Relaxed structures: PtNi6Zn2

Films of PtNi6Zn2 with (100) faces were cut to different thicknesses. Each has the bulk's composition, and bare surfaces. Indices refer to the conventional cell of the ordered crystal (C2/m). The in-plane lattice was held at the bulk's, and all atoms relaxed.

PtNi6Zn2 (C2/m), spin-polarized, relaxed in PBEsol:
{"group": "C2/m", "cell": {"a": 7.964, "b": 3.586, "c": 7.588, "beta": 108.28}, "sites": [["Ni", "4i", 0.0025, 0, 0.3424], ["Ni", "4i", 0.1625, 0.5, 0.5525], ["Ni", "4i", 0.164, 0.5, 0.8806], ["Pt", "2a", 0, 0, 0], ["Zn", "4i", 0.1742, 0.5, 0.2323]]}

The (100) surface of PtNi6Zn2 (C2/m), 3.8 Å film, spin-polarized, relaxed in r2SCAN:
9
Lattice="7.6444 0 0 0 3.5946 0 0 0 15.6343" pbc="T T F"
Zn 2.582 0 6.53
Ni 7.472 0 6.648
Ni 5.095 0 6.693
Pt 1.258 1.797 7.817
Ni 6.309 1.797 7.766
Ni 3.852 1.797 7.868
Ni 5.066 0 8.941
Ni 2.689 0 8.986
Zn 7.579 0 9.105

The (100) surface of PtNi6Zn2 (C2/m), 3.8 Å film, spin-polarized, relaxed in PBEsol:
9
Lattice="7.5883 0 0 0 3.5859 0 0 0 15.6343" pbc="T T F"
Zn 2.57 0 6.525
Ni 5.06 0 6.7
Ni 7.446 0 6.672
Pt 1.249 1.793 7.817
Ni 3.826 1.793 7.832
Ni 6.26 1.793 7.802
Ni 5.027 0 8.934
Ni 2.641 0 8.962
Zn 7.516 0 9.109

The (100) surface of PtNi6Zn2 (C2/m), 7.6 Å film, spin-polarized, relaxed in r2SCAN:
18
Lattice="7.6444 0 0 0 3.5946 0 0 0 19.4152" pbc="T T F"
Zn 2.648 0 6.557
Ni 5.128 0 6.745
Ni 7.474 0 6.664
Pt 1.281 1.797 7.692
Ni 3.871 1.797 7.793
Ni 6.314 1.797 7.797
Ni 2.556 0 9.096
Ni 5.095 0 9.075
Zn 7.605 0 9.143
Ni 1.219 1.797 10.319
Zn 3.815 1.797 10.272
Ni 6.325 1.797 10.341
Ni 5.106 0 11.618
Ni 7.548 0 11.623
Pt 2.493 0 11.723
Ni 6.291 1.797 12.671
Ni 3.945 1.797 12.751
Zn 1.127 1.797 12.858

The (100) surface of PtNi6Zn2 (C2/m), 7.6 Å film, spin-polarized, relaxed in PBEsol:
18
Lattice="7.5883 0 0 0 3.5859 0 0 0 19.4152" pbc="T T F"
Zn 2.621 0 6.56
Ni 7.425 0 6.706
Ni 5.078 0 6.752
Pt 1.267 1.793 7.718
Ni 3.841 1.793 7.803
Ni 6.257 1.793 7.812
Ni 2.538 0 9.092
Ni 5.055 0 9.079
Zn 7.543 0 9.144
Ni 1.209 1.793 10.323
Zn 3.792 1.793 10.271
Ni 6.28 1.793 10.336
Ni 5.078 0 11.603
Ni 7.494 0 11.612
Pt 2.48 0 11.697
Ni 3.911 1.793 12.709
Ni 6.257 1.793 12.663
Zn 1.126 1.793 12.856

The (100) surface of PtNi6Zn2 (C2/m), 11.3 Å film, spin-polarized, relaxed in r2SCAN:
27
Lattice="7.6444 0 0 0 3.5946 0 0 0 23.1961" pbc="T T F"
Zn 2.647 0 6.526
Ni 7.472 0 6.645
Ni 5.125 0 6.741
Pt 1.282 1.797 7.67
Ni 3.873 1.797 7.788
Ni 6.313 1.797 7.795
Ni 2.566 0 9.057
Ni 5.101 0 9.074
Zn 7.6 0 9.125
Ni 1.197 1.797 10.322
Zn 3.847 1.797 10.29
Ni 6.333 1.797 10.373
Pt 2.517 0 11.598
Ni 5.129 0 11.591
Ni 7.549 0 11.605
Ni 6.344 1.797 12.823
Zn 1.186 1.797 12.906
Ni 3.836 1.797 12.874
Ni 2.467 0 14.139
Zn 5.077 0 14.071
Ni 7.576 0 14.122
Ni 1.16 1.797 15.408
Ni 6.365 1.797 15.401
Pt 3.751 1.797 15.526
Ni 7.553 0 16.455
Ni 5.205 0 16.551
Zn 2.386 0 16.67

The (100) surface of PtNi6Zn2 (C2/m), 11.3 Å film, spin-polarized, relaxed in PBEsol:
27
Lattice="7.5883 0 0 0 3.5859 0 0 0 23.1961" pbc="T T F"
Zn 2.628 0 6.539
Ni 7.424 0 6.699
Ni 5.08 0 6.768
Pt 1.273 1.793 7.696
Ni 3.844 1.793 7.812
Ni 6.262 1.793 7.818
Ni 2.545 0 9.068
Ni 5.066 0 9.101
Zn 7.544 0 9.138
Ni 1.198 1.793 10.321
Zn 3.825 1.793 10.3
Ni 6.295 1.793 10.379
Pt 2.498 0 11.598
Ni 5.088 0 11.59
Ni 7.497 0 11.606
Ni 6.289 1.793 12.817
Zn 1.172 1.793 12.897
Ni 3.798 1.793 12.875
Ni 2.451 0 14.128
Zn 5.04 0 14.058
Ni 7.518 0 14.095
Ni 1.152 1.793 15.384
Ni 6.323 1.793 15.378
Pt 3.723 1.793 15.5
Ni 7.504 0 16.428
Ni 5.161 0 16.497
Zn 2.368 0 16.657

The (100) surface of PtNi6Zn2 (C2/m), 15.1 Å film, spin-polarized, relaxed in r2SCAN:
36
Lattice="7.6444 0 0 0 3.5946 0 0 0 26.9769" pbc="T T F"
Zn 2.641 0 6.522
Ni 7.467 0 6.649
Ni 5.122 0 6.736
Pt 1.279 1.797 7.67
Ni 3.87 1.797 7.781
Ni 6.311 1.797 7.802
Ni 2.563 0 9.047
Ni 5.099 0 9.068
Zn 7.597 0 9.128
Ni 1.194 1.797 10.318
Zn 3.847 1.797 10.275
Ni 6.333 1.797 10.376
Pt 2.517 0 11.582
Ni 5.132 0 11.587
Ni 7.548 0 11.607
Ni 3.849 1.797 12.841
Ni 6.349 1.797 12.83
Zn 1.182 1.797 12.893
Ni 2.443 0 14.136
Zn 5.11 0 14.084
Ni 7.586 0 14.147
Ni 1.159 1.797 15.39
Pt 3.774 1.797 15.395
Ni 6.388 1.797 15.37
Ni 7.603 0 16.601
Zn 2.444 0 16.702
Ni 5.097 0 16.659
Zn 6.339 1.797 17.849
Ni 1.192 1.797 17.909
Ni 3.729 1.797 17.93
Ni 2.422 0 19.196
Ni 7.625 0 19.175
Pt 5.013 0 19.307
Ni 1.17 1.797 20.241
Ni 6.469 1.797 20.328
Zn 3.65 1.797 20.455

The (100) surface of PtNi6Zn2 (C2/m), 15.1 Å film, spin-polarized, relaxed in PBEsol:
36
Lattice="7.5883 0 0 0 3.5859 0 0 0 26.9769" pbc="T T F"
Zn 2.62 0 6.535
Ni 7.415 0 6.701
Ni 5.074 0 6.768
Pt 1.265 1.793 7.694
Ni 3.838 1.793 7.807
Ni 6.256 1.793 7.823
Ni 2.541 0 9.059
Ni 5.063 0 9.1
Zn 7.54 0 9.144
Ni 1.194 1.793 10.325
Zn 3.824 1.793 10.288
Ni 6.294 1.793 10.389
Pt 2.5 0 11.587
Ni 5.091 0 11.594
Ni 7.498 0 11.614
Ni 3.811 1.793 12.848
Ni 6.3 1.793 12.837
Zn 1.172 1.793 12.896
Ni 2.434 0 14.129
Zn 5.074 0 14.081
Ni 7.533 0 14.14
Ni 1.154 1.793 15.383
Pt 3.745 1.793 15.39
Ni 6.335 1.793 15.363
Ni 7.54 0 16.588
Zn 2.422 0 16.689
Ni 5.051 0 16.651
Zn 6.294 1.793 17.833
Ni 1.182 1.793 17.877
Ni 3.704 1.793 17.918
Ni 2.407 0 19.17
Ni 7.578 0 19.154
Pt 4.98 0 19.283
Ni 1.171 1.793 20.209
Ni 6.418 1.793 20.276
Zn 3.625 1.793 20.442
